Relaxed structures: GaP

The amount of Se in GaP was varied, by putting it in place of one Ga atom in cells of 48, 32 and 16 atoms. In each cell the atoms and the lattice relaxed.

Se substituting for Ga in GaP (P63mc), 4.17% Se, spin-polarized, relaxed in r2SCAN:
{"group": "R3", "cell": {"a": 13.36, "c": 19.095}, "sites": [["Ga", "3a", 0, 0, 0.5001], ["Ga", "3a", 0, 0, 0.8336], ["Ga", "9b", 0.0002, 0.3331, 0.0003], ["Ga", "9b", 0.0003, 0.829, 0.9978], ["Ga", "9b", 0.0006, 0.4997, 0.1669], ["Ga", "9b", 0.0018, 0.5009, 0.4998], ["Ga", "9b", 0.1653, 0.6669, 0.0022], ["Ga", "9b", 0.1665, 0.1662, 0.6669], ["Ga", "9b", 0.1677, 0.3355, 0.1681], ["P", "3a", 0, 0, 0.0295], ["P", "3a", 0, 0, 0.3754], ["P", "3a", 0, 0, 0.7091], ["P", "9b", 0.0001, 0.5001, 0.3755], ["P", "9b", 0.0005, 0.3334, 0.876], ["P", "9b", 0.0008, 0.4998, 0.7104], ["P", "9b", 0.0012, 0.8351, 0.5424], ["P", "9b", 0.1539, 0.667, 0.8798], ["P", "9b", 0.1661, 0.3339, 0.3761], ["P", "9b", 0.1671, 0.166, 0.8741], ["Se", "3a", 0, 0, 0.1519]]}

Se substituting for Ga in GaP (P63mc), 4.17% Se, spin-polarized, relaxed in PBEsol:
{"group": "R3", "cell": {"a": 13.315, "c": 19.045}, "sites": [["Ga", "3a", 0, 0, 0.0003], ["Ga", "3a", 0, 0, 0.6671], ["Ga", "9b", 0.0002, 0.333, 0.1669], ["Ga", "9b", 0.0003, 0.829, 0.1643], ["Ga", "9b", 0.0007, 0.4999, 0.3334], ["Ga", "9b", 0.0012, 0.5004, 0.6663], ["Ga", "9b", 0.1655, 0.667, 0.1692], ["Ga", "9b", 0.1666, 0.1663, 0.8336], ["Ga", "9b", 0.1671, 0.3349, 0.3347], ["P", "3a", 0, 0, 0.1958], ["P", "3a", 0, 0, 0.5425], ["P", "3a", 0, 0, 0.8758], ["P", "9b", 0.0001, 0.5, 0.5421], ["P", "9b", 0.0002, 0.3338, 0.7093], ["P", "9b", 0.0008, 0.8345, 0.7092], ["P", "9b", 0.0009, 0.4998, 0.8771], ["P", "9b", 0.1563, 0.6671, 0.0462], ["P", "9b", 0.166, 0.3339, 0.5427], ["P", "9b", 0.1667, 0.6674, 0.7073], ["Se", "3a", 0, 0, 0.3197]]}

Se substituting for Ga in GaP (P63mc), 6.25% Se, spin-polarized, relaxed in r2SCAN:
32
Lattice="0 6.6871 -6.3613 0 -6.7148 -6.3907 -7.7234 -0.0139 -6.376" pbc="T T T"
Ga -5.793 1.128 -15.954
P -5.793 1.227 -13.612
Ga -1.931 -1.123 -12.752
Ga -7.718 2.222 -12.752
Ga -3.867 2.222 -12.752
Se -5.793 -1.564 -12.623
P -3.852 -4.456 -10.391
P -1.952 -1.108 -10.384
P -3.861 2.223 -10.377
P -0.009 2.244 -10.376
P -5.793 5.594 -10.351
P -5.793 -1.092 -10.165
Ga -0.02 -2.241 -9.638
Ga -1.928 1.118 -9.568
Ga -3.842 4.459 -9.623
Ga -3.844 -2.246 -9.525
Ga -5.793 1.163 -9.522
P -0.164 -2.358 -7.284
P -3.698 4.343 -7.27
P -1.963 -5.611 -7.207
P -3.851 -2.226 -7.155
P -1.899 1.089 -7.192
P -5.793 1.131 -7.148
P -0.011 4.475 -7.141
Ga -0.043 -4.52 -6.388
Ga -5.793 -1.115 -6.38
Ga -1.93 -1.109 -6.376
Ga -3.819 2.181 -6.373
P -1.91 -1.095 -4.008
P -0.001 2.237 -4.001
Ga -1.934 1.132 -3.192
Ga -0.017 -2.232 -3.149

Se substituting for Ga in GaP (P63mc), 6.25% Se, spin-polarized, relaxed in PBEsol:
32
Lattice="0 6.6834 -6.3383 0 -6.7005 -6.3566 -7.6968 -0.0086 -6.3474" pbc="T T T"
Ga -5.773 1.147 -15.866
P -5.773 1.206 -13.532
Ga -1.928 -1.105 -12.693
Ga -7.684 2.237 -12.703
Ga -3.861 2.237 -12.703
Se -5.773 -1.535 -12.576
P -3.841 -4.445 -10.338
P -1.943 -1.096 -10.331
P -3.846 2.233 -10.334
P -0.008 2.247 -10.329
P -5.773 5.605 -10.31
P -5.773 -1.093 -10.133
Ga -0.013 -2.227 -9.594
Ga -3.835 4.465 -9.584
Ga -3.826 -2.241 -9.485
Ga -1.922 1.126 -9.525
Ga -5.773 1.169 -9.495
P -1.961 -5.594 -7.168
P -0.157 -2.356 -7.242
P -1.888 1.098 -7.159
P -3.691 4.336 -7.233
P -3.834 -2.214 -7.124
P -5.773 1.127 -7.125
P -0.015 4.478 -7.114
Ga -0.039 -4.517 -6.354
Ga -5.773 -1.11 -6.355
Ga -1.92 -1.096 -6.345
Ga -3.81 2.175 -6.344
P -1.905 -1.087 -3.984
P -0.002 2.241 -3.987
Ga -1.926 1.135 -3.178
Ga -0.022 -2.232 -3.137

Se substituting for Ga in GaP (P63mc), 12.5% Se, relaxed in r2SCAN:
16
Lattice="-3.8728 0.0538 -6.4183 3.8728 0.0538 -6.4183 -3.8728 -6.7496 0.056" pbc="T T T"
P -3.909 -4.397 -10.454
P -1.936 -1.065 -10.21
Ga -1.936 -5.428 -9.634
Ga 0.053 -2.181 -9.613
P -1.936 -5.44 -7.326
P -5.809 -5.504 -7.172
P -3.756 -2.25 -7.238
P -0.116 -2.25 -7.238
Ga -3.812 -4.453 -6.416
Ga -0.061 -4.453 -6.416
Ga -1.936 -0.987 -6.405
Se 1.936 -1.4 -6.205
P -3.837 -4.451 -4.035
P -1.936 -1.025 -4.011
Ga -0.053 -2.235 -3.195
Ga -1.936 -5.562 -3.147

Se substituting for Ga in GaP (P63mc), 12.5% Se, relaxed in PBEsol:
16
Lattice="-3.8685 0.0705 -6.4048 3.8685 0.0705 -6.4048 -3.8685 -6.6931 0.0739" pbc="T T T"
P -3.913 -4.356 -10.419
P -1.934 -1.068 -10.184
Ga -1.934 -5.362 -9.614
Ga 0.062 -2.152 -9.582
P -1.934 -5.383 -7.302
P -3.76 -2.193 -7.213
P -0.109 -2.193 -7.213
P -5.803 -5.435 -7.14
Ga -3.815 -4.389 -6.386
Ga -0.053 -4.389 -6.386
Ga -1.934 -0.961 -6.389
Se 1.934 -1.258 -6.198
P -3.824 -4.427 -4.015
P -1.934 -1.018 -4.003
Ga -0.062 -2.223 -3.177
Ga -1.934 -5.537 -3.12
